Relaxed structures: La4GeAs2

In La4GeAs2, one Ge atom in 4 was replaced by Si, Cu or Pb. All runs used one cell of 28 atoms, in which the atoms and the lattice relaxed.

La4GeAs2 (I-42d), relaxed in r2SCAN+rVV10:
{"group": "I-42d", "cell": {"a": 9.237, "c": 9.23}, "sites": [["As", "8d", 0.1262, 0.25, 0.625], ["Ge", "4a", 0, 0, 0], ["La", "16e", 0.0655, 0.1809, 0.3072]]}

La4GeAs2 (I-42d), relaxed in HSE12:
{"group": "I-42d", "cell": {"a": 9.283, "c": 9.231}, "sites": [["As", "8d", 0.1278, 0.25, 0.625], ["Ge", "4a", 0, 0, 0], ["La", "16e", 0.0628, 0.1804, 0.3093]]}

Si substituting for Ge in La4GeAs2 (I-42d), 1 in 4, relaxed in r2SCAN:
{"group": "P-4", "cell": {"a": 9.281, "c": 9.271}, "sites": [["As", "4h", 0.126, 0.2505, 0.6244], ["As", "4h", 0.2497, 0.6259, 0.8746], ["Ge", "1d", 0.5, 0.5, 0.5], ["Ge", "2g", 0, 0.5, 0.2497], ["La", "4h", 0.064, 0.1812, 0.3064], ["La", "4h", 0.065, 0.3163, 0.9424], ["La", "4h", 0.1817, 0.5653, 0.5574], ["La", "4h", 0.3189, 0.5647, 0.1916], ["Si", "1a", 0, 0, 0]]}

Si substituting for Ge in La4GeAs2 (I-42d), 1 in 4, relaxed in PBEsol:
{"group": "P-4", "cell": {"a": 9.121, "c": 9.136}, "sites": [["As", "4h", 0.1257, 0.2504, 0.6243], ["As", "4h", 0.2496, 0.6255, 0.8748], ["Ge", "1d", 0.5, 0.5, 0.5], ["Ge", "2g", 0, 0.5, 0.2497], ["La", "4h", 0.0667, 0.1792, 0.3051], ["La", "4h", 0.0676, 0.3182, 0.9436], ["La", "4h", 0.1798, 0.5679, 0.5562], ["La", "4h", 0.3206, 0.5673, 0.1931], ["Si", "1a", 0, 0, 0]]}

Si substituting for Ge in La4GeAs2 (I-42d), 1 in 4, relaxed in r2SCAN+rVV10:
{"group": "P-4", "cell": {"a": 9.231, "c": 9.23}, "sites": [["As", "4h", 0.1259, 0.2504, 0.6244], ["As", "4h", 0.2497, 0.6257, 0.8747], ["Ge", "1d", 0.5, 0.5, 0.5], ["Ge", "2g", 0, 0.5, 0.2498], ["La", "4h", 0.0651, 0.1807, 0.3059], ["La", "4h", 0.0659, 0.317, 0.943], ["La", "4h", 0.1811, 0.5661, 0.5568], ["La", "4h", 0.3193, 0.5657, 0.1923], ["Si", "1a", 0, 0, 0]]}

Si substituting for Ge in La4GeAs2 (I-42d), 1 in 4, relaxed in HSE06:
{"group": "P-4", "cell": {"a": 9.265, "c": 9.247}, "sites": [["As", "4h", 0.1264, 0.2505, 0.6241], ["As", "4h", 0.2494, 0.6264, 0.8746], ["Ge", "1d", 0.5, 0.5, 0.5], ["Ge", "2g", 0, 0.5, 0.2493], ["La", "4h", 0.0631, 0.181, 0.3073], ["La", "4h", 0.0644, 0.3161, 0.9412], ["La", "4h", 0.1815, 0.5645, 0.5583], ["La", "4h", 0.3193, 0.5638, 0.1904], ["Si", "1a", 0, 0, 0]]}

Si substituting for Ge in La4GeAs2 (I-42d), 1 in 4, relaxed in HSE12:
{"group": "P-4", "cell": {"a": 9.273, "c": 9.233}, "sites": [["As", "4h", 0.1273, 0.2506, 0.6239], ["As", "4h", 0.249, 0.6273, 0.8743], ["Ge", "1d", 0.5, 0.5, 0.5], ["Ge", "2g", 0, 0.5, 0.2488], ["La", "4h", 0.0622, 0.1803, 0.3075], ["La", "4h", 0.0639, 0.3164, 0.9406], ["La", "4h", 0.1809, 0.5638, 0.5583], ["La", "4h", 0.3205, 0.5627, 0.1897], ["Si", "1a", 0, 0, 0]]}

Cu substituting for Ge in La4GeAs2 (I-42d), 1 in 4, relaxed in r2SCAN:
{"group": "P-4", "cell": {"a": 9.214, "c": 9.357}, "sites": [["As", "4h", 0.1207, 0.2501, 0.6251], ["As", "4h", 0.2516, 0.6236, 0.8741], ["Cu", "1a", 0, 0, 0], ["Ge", "1d", 0.5, 0.5, 0.5], ["Ge", "2g", 0, 0.5, 0.2518], ["La", "4h", 0.0657, 0.3149, 0.945], ["La", "4h", 0.069, 0.1836, 0.308], ["La", "4h", 0.183, 0.5664, 0.5587], ["La", "4h", 0.3146, 0.5701, 0.192]]}

Cu substituting for Ge in La4GeAs2 (I-42d), 1 in 4, relaxed in PBEsol:
{"group": "P-4", "cell": {"a": 9.072, "c": 9.182}, "sites": [["As", "4h", 0.1228, 0.2486, 0.6256], ["As", "4h", 0.2509, 0.624, 0.8744], ["Cu", "1a", 0, 0, 0], ["Ge", "1d", 0.5, 0.5, 0.5], ["Ge", "2g", 0, 0.5, 0.2509], ["La", "4h", 0.0682, 0.3195, 0.946], ["La", "4h", 0.0724, 0.1812, 0.3076], ["La", "4h", 0.1801, 0.5677, 0.5574], ["La", "4h", 0.3171, 0.571, 0.1936]]}

Cu substituting for Ge in La4GeAs2 (I-42d), 1 in 4, relaxed in r2SCAN+rVV10:
{"group": "P-4", "cell": {"a": 9.169, "c": 9.307}, "sites": [["As", "4h", 0.1211, 0.2501, 0.625], ["As", "4h", 0.2513, 0.6236, 0.8741], ["Cu", "1a", 0, 0, 0], ["Ge", "1d", 0.5, 0.5, 0.5], ["Ge", "2g", 0, 0.5, 0.2514], ["La", "4h", 0.0666, 0.3155, 0.9457], ["La", "4h", 0.0698, 0.1829, 0.3073], ["La", "4h", 0.1824, 0.5673, 0.558], ["La", "4h", 0.3155, 0.5706, 0.1925]]}

Cu substituting for Ge in La4GeAs2 (I-42d), 1 in 4, relaxed in HSE06:
{"group": "P-4", "cell": {"a": 9.205, "c": 9.339}, "sites": [["As", "4h", 0.1206, 0.2497, 0.6256], ["As", "4h", 0.2512, 0.6243, 0.8743], ["Cu", "1a", 0, 0, 0], ["Ge", "1d", 0.5, 0.5, 0.5], ["Ge", "2g", 0, 0.5, 0.2516], ["La", "4h", 0.0666, 0.3178, 0.9435], ["La", "4h", 0.0691, 0.1844, 0.3106], ["La", "4h", 0.1831, 0.5648, 0.5599], ["La", "4h", 0.3139, 0.5694, 0.1913]]}

Cu substituting for Ge in La4GeAs2 (I-42d), 1 in 4, relaxed in HSE12:
{"group": "P-4", "cell": {"a": 9.203, "c": 9.352}, "sites": [["As", "4h", 0.1199, 0.2501, 0.6253], ["As", "4h", 0.2512, 0.6238, 0.8742], ["Cu", "1a", 0, 0, 0], ["Ge", "1d", 0.5, 0.5, 0.5], ["Ge", "2g", 0, 0.5, 0.2519], ["La", "4h", 0.067, 0.3171, 0.9433], ["La", "4h", 0.0688, 0.1848, 0.3106], ["La", "4h", 0.1837, 0.565, 0.5599], ["La", "4h", 0.3133, 0.5698, 0.1911]]}

Pb substituting for Ge in La4GeAs2 (I-42d), 1 in 4, relaxed in r2SCAN:
{"group": "P-4", "cell": {"a": 9.358, "c": 9.275}, "sites": [["As", "4h", 0.1301, 0.2472, 0.6263], ["As", "4h", 0.2552, 0.6286, 0.8752], ["Ge", "1d", 0.5, 0.5, 0.5], ["Ge", "2g", 0, 0.5, 0.2524], ["La", "4h", 0.0608, 0.3352, 0.9383], ["La", "4h", 0.0664, 0.1849, 0.3121], ["La", "4h", 0.1798, 0.5607, 0.5607], ["La", "4h", 0.3159, 0.5656, 0.1936], ["Pb", "1a", 0, 0, 0]]}

Pb substituting for Ge in La4GeAs2 (I-42d), 1 in 4, relaxed in PBEsol:
{"group": "P-4", "cell": {"a": 9.179, "c": 9.174}, "sites": [["As", "4h", 0.1271, 0.2484, 0.6279], ["As", "4h", 0.2541, 0.6283, 0.875], ["Ge", "1d", 0.5, 0.5, 0.5], ["Ge", "2g", 0, 0.5, 0.2531], ["La", "4h", 0.0651, 0.3352, 0.9416], ["La", "4h", 0.0698, 0.1829, 0.3127], ["La", "4h", 0.1793, 0.5644, 0.5585], ["La", "4h", 0.3182, 0.5684, 0.1945], ["Pb", "1a", 0, 0, 0]]}

Pb substituting for Ge in La4GeAs2 (I-42d), 1 in 4, relaxed in r2SCAN+rVV10:
{"group": "P-4", "cell": {"a": 9.302, "c": 9.244}, "sites": [["As", "4h", 0.129, 0.2475, 0.6267], ["As", "4h", 0.255, 0.6287, 0.8753], ["Ge", "1d", 0.5, 0.5, 0.5], ["Ge", "2g", 0, 0.5, 0.2527], ["La", "4h", 0.0622, 0.3349, 0.9395], ["La", "4h", 0.0676, 0.1843, 0.3119], ["La", "4h", 0.1795, 0.5619, 0.5599], ["La", "4h", 0.3165, 0.5666, 0.1942], ["Pb", "1a", 0, 0, 0]]}

Pb substituting for Ge in La4GeAs2 (I-42d), 1 in 4, relaxed in HSE06:
{"group": "P-4", "cell": {"a": 9.343, "c": 9.257}, "sites": [["As", "4h", 0.1304, 0.2476, 0.6267], ["As", "4h", 0.2544, 0.6285, 0.8751], ["Ge", "1d", 0.5, 0.5, 0.5], ["Ge", "2g", 0, 0.5, 0.2524], ["La", "4h", 0.0607, 0.3343, 0.9381], ["La", "4h", 0.0656, 0.1847, 0.3133], ["La", "4h", 0.1804, 0.5604, 0.5615], ["La", "4h", 0.3157, 0.5644, 0.1923], ["Pb", "1a", 0, 0, 0]]}

Pb substituting for Ge in La4GeAs2 (I-42d), 1 in 4, relaxed in HSE12:
{"group": "P-4", "cell": {"a": 9.364, "c": 9.231}, "sites": [["As", "4h", 0.1329, 0.2464, 0.6257], ["As", "4h", 0.2557, 0.6302, 0.8753], ["Ge", "1d", 0.5, 0.5, 0.5], ["Ge", "2g", 0, 0.5, 0.2523], ["La", "4h", 0.0585, 0.3366, 0.9361], ["La", "4h", 0.0648, 0.185, 0.3122], ["La", "4h", 0.1787, 0.5588, 0.5629], ["La", "4h", 0.3154, 0.5638, 0.1925], ["Pb", "1a", 0, 0, 0]]}
